Relaxed structures: Ga2Al2P3As

Films of Ga2Al2P3As with (010) faces were cut to different thicknesses. Each has the bulk's composition, and bare surfaces. Indices refer to the conventional cell of the ordered crystal (Cm). On the hexagonal axes of the simpler crystal in which P and As aren't told apart, (010) is of the type {11-20}. The in-plane lattice was held at the bulk's, and all atoms relaxed.

Ga2Al2P3As (Cm), relaxed in r2SCAN:
{"group": "Cm", "cell": {"a": 12.937, "b": 3.902, "c": 6.757, "beta": 100.03}, "sites": [["Al", "2a", 0.0053, 0.5, 0.5015], ["Al", "2a", 0.499, 0.5, 0], ["As", "2a", 0.3131, 0, 0.4379], ["Ga", "2a", 0.2472, 0.5, 0.2421], ["Ga", "2a", 0.2488, 0, 0.7564], ["P", "2a", 0.0613, 0.5, 0.1847], ["P", "2a", 0.0631, 0, 0.6901], ["P", "2a", 0.3123, 0.5, 0.9373]]}

The (010) surface of Ga2Al2P3As (Cm), 3.9 Å film, relaxed in r2SCAN:
16
Lattice="6.7592 0.0014 0 -2.2479 12.7391 0 0 0 14.9668" pbc="T T F"
As 1.306 10.474 6.176
P 1.294 0.953 6.354
P 5.814 4.102 6.406
P 3.564 7.263 6.355
Ga 3.243 9.413 7.158
Al 0.94 12.645 7.2
Ga 0.95 3.063 7.25
Al 5.442 6.235 7.263
Ga -0.174 9.432 7.716
Al 4.318 12.604 7.704
Ga 4.367 3.044 7.808
Al 2.064 6.275 7.767
P 4.688 0.893 8.612
P 0.17 7.322 8.612
P 4.69 10.471 8.561
As 2.43 4.105 8.791

The (010) surface of Ga2Al2P3As (Cm), 3.9 Å film, relaxed in PBE:
16
Lattice="6.8142 -0.0006 0 -2.2698 12.8458 0 0 0 14.9668" pbc="T T F"
As 1.314 10.568 6.135
P 1.305 0.958 6.341
P 3.593 7.316 6.34
P 5.86 4.139 6.382
Ga 3.267 9.492 7.157
Al 0.943 12.749 7.203
Ga 0.955 3.09 7.259
Al 5.483 6.281 7.267
Ga -0.18 9.513 7.708
Al 4.348 12.704 7.699
Ga 4.402 3.069 7.81
Al 2.078 6.326 7.764
P 4.728 0.893 8.627
P 0.17 7.381 8.625
P 4.725 10.561 8.584
As 2.449 4.145 8.832

The (010) surface of Ga2Al2P3As (Cm), 5.9 Å film, relaxed in r2SCAN:
24
Lattice="6.7592 0.0014 0 -2.2479 12.7391 0 0 0 16.9334" pbc="T T F"
As 1.117 10.335 6.235
P 5.621 3.984 6.339
P 1.1 0.788 6.359
P 3.429 7.18 6.359
Ga 0.912 3.041 6.844
Al 5.489 6.244 6.892
Ga 3.264 9.433 6.865
Al 0.948 12.666 6.875
Al 0.164 0.112 8.467
P 4.652 0.895 8.467
Ga 4.719 3.294 8.467
As 2.399 4.101 8.467
Al 2.464 6.563 8.467
P 0.167 7.268 8.467
Ga 0.158 9.67 8.467
P 4.664 10.46 8.467
Al 5.489 6.244 10.041
Ga 0.912 3.041 10.089
Ga 3.264 9.433 10.068
Al 0.948 12.666 10.058
P 1.1 0.788 10.574
P 5.621 3.984 10.595
P 3.429 7.18 10.575
As 1.117 10.335 10.699

The (010) surface of Ga2Al2P3As (Cm), 5.9 Å film, relaxed in PBE:
24
Lattice="6.8142 -0.0006 0 -2.2698 12.8458 0 0 0 16.9334" pbc="T T F"
As 1.114 10.421 6.197
P 1.105 0.784 6.337
P 5.657 4.018 6.308
P 3.456 7.231 6.336
Ga 0.915 3.066 6.828
Al 5.526 6.287 6.9
Ga 3.291 9.511 6.851
Al 0.944 12.767 6.882
Al 0.177 0.119 8.467
P 4.698 0.899 8.467
Ga 4.768 3.325 8.467
As 2.421 4.146 8.467
Al 2.497 6.631 8.467
P 0.175 7.328 8.467
Ga 0.164 9.758 8.467
P 4.702 10.555 8.467
Al 5.526 6.287 10.033
Ga 0.915 3.066 10.105
Ga 3.291 9.511 10.083
Al 0.944 12.767 10.052
P 1.105 0.784 10.596
P 5.657 4.018 10.626
P 3.456 7.231 10.598
As 1.114 10.421 10.737

The (010) surface of Ga2Al2P3As (Cm), 7.9 Å film, relaxed in r2SCAN:
32
Lattice="6.7592 0.0014 0 -2.2479 12.7391 0 0 0 18.9001" pbc="T T F"
As 1.114 10.336 6.212
P 5.617 3.971 6.343
P 1.11 0.788 6.363
P 3.415 7.182 6.36
Ga 0.88 3.017 6.945
Al 5.425 6.199 7.002
Ga 3.21 9.409 6.969
Al 0.912 12.626 6.989
Ga 0.072 9.607 8.329
Al 0.112 0.072 8.375
Ga 4.659 3.239 8.377
Al 2.372 6.515 8.362
P 4.622 0.866 8.524
As 2.357 4.066 8.519
P 0.102 7.232 8.516
P 4.615 10.429 8.517
P 1.226 0.863 10.384
P 5.739 4.059 10.384
P 3.498 7.236 10.376
As 1.233 10.436 10.381
Al 3.495 0.146 10.538
Al -1.012 6.442 10.525
Ga 3.535 9.609 10.523
Ga 1.195 3.237 10.571
Ga 4.334 3.04 11.931
Al 2.036 6.256 11.912
Al 4.301 12.569 11.899
Ga -0.244 9.387 11.956
P 4.539 0.813 12.54
P -0.014 7.157 12.537
P 4.493 10.341 12.557
As 2.238 3.967 12.688

The (010) surface of Ga2Al2P3As (Cm), 7.9 Å film, relaxed in PBE:
32
Lattice="6.8142 -0.0006 0 -2.2698 12.8458 0 0 0 18.9001" pbc="T T F"
As 1.115 10.427 6.157
P 1.117 0.784 6.337
P 5.654 4.006 6.3
P 3.441 7.233 6.332
Ga 0.881 3.042 6.925
Ga 3.232 9.488 6.949
Al 5.46 6.24 7.005
Al 0.909 12.725 6.992
Ga 0.07 9.689 8.305
Al 0.119 0.075 8.371
Ga 4.702 3.267 8.361
Al 2.396 6.577 8.356
P 4.667 0.87 8.52
As 2.376 4.107 8.519
P 0.106 7.29 8.511
P 4.651 10.521 8.514
P 1.241 0.867 10.389
P 5.786 4.098 10.387
P 3.532 7.293 10.38
As 1.241 10.53 10.381
Al 3.531 0.154 10.544
Al -1.016 6.498 10.529
Ga 3.567 9.69 10.539
Ga 1.204 3.266 10.595
Al 2.044 6.302 11.908
Al 4.325 12.663 11.896
Ga 4.367 3.065 11.951
Ga -0.254 9.465 11.975
P 4.576 0.81 12.568
P -0.018 7.207 12.563
P 4.52 10.429 12.6
As 2.25 4.004 12.743

The (010) surface of Ga2Al2P3As (Cm), 9.8 Å film, relaxed in r2SCAN:
40
Lattice="6.7592 0.0014 0 -2.2479 12.7391 0 0 0 20.8668" pbc="T T F"
As 1.089 10.317 6.233
P 1.073 0.759 6.387
P 5.582 3.953 6.366
P 3.389 7.159 6.391
Ga 0.849 2.995 6.921
Al 5.41 6.186 6.993
Ga 3.19 9.391 6.962
Al 0.888 12.613 6.973
Al 0.092 0.058 8.423
Ga 4.644 3.238 8.428
Al 2.367 6.506 8.419
Ga 0.07 9.605 8.378
P 4.609 0.866 8.493
As 2.346 4.059 8.466
P 0.101 7.23 8.49
P 4.61 10.419 8.492
Al 3.45 0.123 10.433
P 1.165 0.823 10.433
Ga 1.15 3.202 10.433
P 5.691 4.032 10.433
Al -1.029 6.428 10.433
P 3.468 7.212 10.433
Ga 3.516 9.59 10.433
As 1.193 10.4 10.433
Al 0.092 0.058 12.444
P 4.609 0.866 12.374
Ga 4.644 3.238 12.439
As 2.346 4.059 12.401
Al 2.367 6.506 12.448
P 0.101 7.23 12.377
P 4.61 10.419 12.374
Ga 0.07 9.605 12.489
Ga 0.849 2.995 13.946
Al 5.41 6.186 13.874
Ga 3.19 9.391 13.905
Al 0.888 12.613 13.893
P 1.073 0.759 14.48
P 5.582 3.953 14.501
P 3.389 7.159 14.476
As 1.089 10.317 14.634

The (010) surface of Ga2Al2P3As (Cm), 9.8 Å film, relaxed in PBE:
40
Lattice="6.8142 -0.0006 0 -2.2698 12.8458 0 0 0 20.8668" pbc="T T F"
As 1.088 10.405 6.173
P 5.616 3.986 6.316
P 1.078 0.753 6.353
P 3.414 7.208 6.357
Ga 0.849 3.018 6.887
Ga 3.212 9.468 6.933
Al 5.445 6.226 6.99
Al 0.884 12.712 6.969
Al 0.099 0.06 8.411
Ga 4.687 3.266 8.407
As 2.365 4.1 8.445
Al 2.391 6.569 8.406
Ga 0.07 9.687 8.351
P 4.653 0.869 8.482
P 0.105 7.287 8.477
P 4.647 10.512 8.475
Al 3.48 0.129 10.433
P 1.178 0.826 10.433
Ga 1.158 3.229 10.433
P 5.737 4.071 10.433
Al -1.036 6.483 10.433
P 3.501 7.269 10.433
Ga 3.547 9.67 10.433
As 1.199 10.492 10.433
P 4.653 0.869 12.385
As 2.365 4.1 12.422
P 0.105 7.287 12.389
P 4.647 10.512 12.392
Al 0.099 0.06 12.456
Ga 4.687 3.266 12.46
Al 2.391 6.569 12.461
Ga 0.07 9.687 12.516
Al 5.445 6.226 13.877
Ga 3.212 9.468 13.934
Al 0.884 12.712 13.898
Ga 0.849 3.018 13.979
P 1.078 0.753 14.514
P 3.414 7.208 14.51
P 5.616 3.986 14.551
As 1.088 10.405 14.694
